Computed properties of Ga6AlN3As4 (Imm2)

This crystal was derived from Ga6AlP3As4 (Imm2; itself made from GaAs by substitution) by replacing P by N.

The geometry is from r2SCAN (VASP, 520 eV cutoff) under symmetry constraints. Single-point runs followed with the hybrid HSE06 (VASP). Values from PBEsol (VASP) follow a separate relaxation.

Computing times, on virtual CPUs of a shared Intel Xeon server
Method | k-points | One run
r2SCAN (VASP) | 6×6×6 | 3.1 min on 8 CPUs
PBEsol (VASP) | 6×6×6 | 2.5 min on 8 CPUs
HSE06 (VASP) | 3×3×3 | 7.7 min on 16 CPUs
One run is the wall time to compute the 14-atom cell from scratch, at fixed geometry with those k-points, plus any analysis of its bands, orbitals and charges, which differs between methods.

Method | Band gap (eV) | Formation energy (eV/atom) | Volume per atom (Å³)
r2SCAN | 0.02 | −0.286 | 17.22
HSE06 | 0.46 | n/a | n/a
PBEsol | 0.00 | −0.191 | 17.16

The r2SCAN gap is so narrow that the bands may be crossed or inverted. VdW-DF2 in the program VASP disagrees on the volume per atom, giving 19.34 Å³.

At 0 K, the machine-learned potential PET-MAD-S 1.6 finds no imaginary vibration in a supercell of 56 atoms.

The crystal is orthorhombic (Imm2). Its primitive cell in POSCAR format:
Ga6AlN3As4
1.0
0 -3.6878 0
-3.685 0 0
1.8425 -1.8439 -17.7411
Al N Ga As
1 3 6 4
Direct
0.4326 0.5674 0.1348
0.7347 0.7653 0.5306
0.1851 0.3149 0.6297
0.0452 0.4548 0.9095
0.0177 0.9823 0.9645
0.8471 0.1529 0.3057
0.2623 0.7377 0.4754
0.7099 0.2901 0.5802
0.1574 0.8426 0.6852
0.5729 0.4271 0.8542
0.8898 0.6102 0.2204
0.3049 0.1951 0.3902
0.6151 0.8849 0.7697
0.4751 0.0249 0.0497

Al has 4 As at 2.38 to 2.39 Å.